Relaxed structures: SrRhCoAs2

Films of SrRhCoAs2 with (100) faces were cut to different thicknesses. Each has the bulk's composition, and bare surfaces. The in-plane lattice was held at the bulk's, and all atoms relaxed.

The (100) surface of SrRhCoAs2 (I-4m2), 3.9 Å film, spin-polarized, relaxed in PBEsol:
10
Lattice="3.9224 0 0 0 11.9571 0 0 0 14.9611" pbc="T T F"
As 1.961 9.845 5.794
As 1.961 2.336 6.221
Rh 0 8.692 6.367
Co 0 3.122 7.005
Sr 0 11.876 7.343
Sr 1.961 5.898 7.618
Co 1.961 9.1 7.956
Rh 1.961 2.713 8.595
As 0 8.315 8.74
As 0 3.866 9.167

The (100) surface of SrRhCoAs2 (I-4m2), 5.9 Å film, relaxed in PBEsol:
15
Lattice="3.9224 0 0 0 11.9571 0 0 0 16.9223" pbc="T T F"
As 1.961 2.31 6.081
Sr 1.961 5.694 6.299
Co 0 3.177 6.605
Rh 0 8.818 6.661
As 1.961 10.134 6.665
Sr 0 0.053 8.461
Rh 1.961 3.052 8.461
As 0 4.387 8.461
As 0 7.342 8.461
Co 1.961 8.601 8.461
Co 0 3.177 10.317
Rh 0 8.818 10.261
As 1.961 10.134 10.258
Sr 1.961 5.694 10.623
As 1.961 2.31 10.842

The (100) surface of SrRhCoAs2 (I-4m2), 7.8 Å film, relaxed in PBEsol:
20
Lattice="3.9224 0 0 0 11.9571 0 0 0 18.8834" pbc="T T F"
As 1.961 2.559 6.184
As 1.961 9.886 6.376
Sr 1.961 5.817 6.461
Rh 0 8.627 6.627
Co 0 3.397 6.867
Sr 0 0.109 7.69
Co 1.961 8.627 8.417
Rh 1.961 3.05 8.6
As 0 7.368 8.6
As 0 4.366 8.928
As 1.961 10.344 9.956
As 1.961 1.39 10.283
Rh 0 9.028 10.283
Co 0 2.648 10.467
Sr 1.961 6.088 11.193
Co 1.961 9.376 12.017
Rh 1.961 2.649 12.256
Sr 0 11.796 12.422
As 0 3.908 12.508
As 0 8.538 12.7
